Relaxed structures: La2Pt3SnSi4

One point defect at a time was put into La2Pt3SnSi4: Pt-on-Si antisite (site 2 of 3); Pt vacancy (5-fold site). The perfect cell has 30 atoms. Its lattice was held, and the atoms relaxed.

La2Pt3SnSi4 (P-4m2), relaxed in r2SCAN (VASP):
{"group": "P-4m2", "cell": {"a": 4.325, "c": 10.234}, "sites": [["La", "2g", 0, 0.5, 0.7378], ["Pt", "1a", 0, 0, 0], ["Pt", "2g", 0, 0.5, 0.3857], ["Si", "1c", 0.5, 0.5, 0.5], ["Si", "1d", 0, 0, 0.5], ["Si", "2g", 0, 0.5, 0.1504], ["Sn", "1b", 0.5, 0.5, 0]]}

La2Pt3SnSi4 (P-4m2), relaxed in PBEsol (VASP):
{"group": "P-4m2", "cell": {"a": 4.297, "c": 10.148}, "sites": [["La", "2g", 0, 0.5, 0.7383], ["Pt", "1a", 0, 0, 0], ["Pt", "2g", 0, 0.5, 0.3857], ["Si", "1c", 0.5, 0.5, 0.5], ["Si", "1d", 0, 0, 0.5], ["Si", "2g", 0, 0.5, 0.1508], ["Sn", "1b", 0.5, 0.5, 0]]}

A neutral Pt-on-Si antisite (site 2 of 3) in La2Pt3SnSi4 (P-4m2), 30-atom cell, relaxed in r2SCAN (VASP):
{"group": "C222", "cell": {"a": 6.117, "b": 18.35, "c": 10.234}, "sites": [["La", "4k", 0.25, 0.25, 0.7408], ["La", "8l", 0.2431, 0.0823, 0.2608], ["Pt", "2a", 0, 0, 0], ["Pt", "2d", 0, 0, 0.5], ["Pt", "4g", 0, 0.3327, 0], ["Pt", "4k", 0.25, 0.25, 0.3832], ["Pt", "8l", 0.2297, 0.411, 0.6205], ["Si", "2c", 0, 0.5, 0.5], ["Si", "4h", 0, 0.1641, 0.5], ["Si", "4h", 0, 0.3279, 0.5], ["Si", "4k", 0.25, 0.25, 0.1504], ["Si", "8l", 0.2416, 0.4145, 0.8513], ["Sn", "2b", 0, 0.5, 0], ["Sn", "4g", 0, 0.1669, 0]]}

A neutral Pt-on-Si antisite (site 2 of 3) in La2Pt3SnSi4 (P-4m2), 30-atom cell, relaxed in PBEsol (VASP):
{"group": "C222", "cell": {"a": 6.077, "b": 18.23, "c": 10.148}, "sites": [["La", "4k", 0.25, 0.25, 0.7409], ["La", "8l", 0.243, 0.0823, 0.2602], ["Pt", "2a", 0, 0, 0], ["Pt", "2d", 0, 0, 0.5], ["Pt", "4g", 0, 0.3325, 0], ["Pt", "4k", 0.25, 0.25, 0.3834], ["Pt", "8l", 0.2302, 0.4114, 0.6204], ["Si", "2c", 0, 0.5, 0.5], ["Si", "4h", 0, 0.1638, 0.5], ["Si", "4h", 0, 0.3282, 0.5], ["Si", "4k", 0.25, 0.25, 0.1507], ["Si", "8l", 0.2421, 0.4146, 0.8513], ["Sn", "2b", 0, 0.5, 0], ["Sn", "4g", 0, 0.1671, 0]]}

A neutral Pt vacancy (5-fold site) in La2Pt3SnSi4 (P-4m2), 30-atom cell, relaxed in r2SCAN (VASP):
29
Lattice="4.3251 4.3251 0 -8.6502 4.3251 0 0 0 10.2338" pbc="T T T"
Pt -4.325 4.325 0.098
Sn -2.163 6.488 0.063
Pt 0.049 4.529 0.21
Pt -4.374 8.446 0.21
Si -2.168 4.255 1.585
Si 2.163 4.325 1.584
Si -6.482 4.395 1.585
La -4.326 2.185 2.714
La -4.324 6.466 2.714
La 0 2.163 2.835
Pt -6.487 4.32 4.046
Pt -2.164 4.331 4.046
Pt 2.163 4.325 4.055
Si -2.221 2.173 5.181
Si -4.325 4.325 5.207
Si -0.008 4.414 5.18
Si -6.429 6.477 5.181
Si -2.163 6.488 5.211
Si -4.317 8.561 5.18
Pt -4.332 2.193 6.435
Si 0 2.163 6.369
Pt -4.318 6.458 6.435
La -6.52 4.322 7.635
La -2.13 4.328 7.635
La 2.163 4.325 7.583
Si -4.198 2.196 8.898
Si -4.453 6.454 8.898
Sn -1.648 2.151 10.107
Sn 1.648 2.174 10.107

A neutral Pt vacancy (5-fold site) in La2Pt3SnSi4 (P-4m2), 30-atom cell, relaxed in PBEsol (VASP):
29
Lattice="4.2969 4.2969 0 -8.5939 4.2969 0 0 0 10.1479" pbc="T T T"
Pt -4.297 4.297 0.101
Sn -2.148 6.445 0.06
Pt 0.041 4.492 0.198
Pt -4.337 8.399 0.198
Si -2.162 4.213 1.571
Si 2.148 4.297 1.569
Si -6.432 4.381 1.571
La -4.299 2.163 2.692
La -4.295 6.431 2.692
La 0 2.148 2.784
Pt -6.452 4.298 4.007
Pt -2.142 4.295 4.007
Pt 2.148 4.297 4.021
Si -2.186 2.158 5.149
Si -0.006 4.364 5.149
Si -6.408 6.436 5.149
Si -4.291 8.527 5.149
Si -4.297 4.297 5.157
Si -2.148 6.445 5.163
Si 0 2.148 6.418
Pt -4.3 2.177 6.38
Pt -4.294 6.417 6.38
La 2.148 4.297 7.518
La -6.477 4.283 7.569
La -2.117 4.311 7.569
Si -4.15 2.186 8.824
Si -4.444 6.407 8.824
Sn -1.61 2.137 9.985
Sn 1.61 2.16 9.985
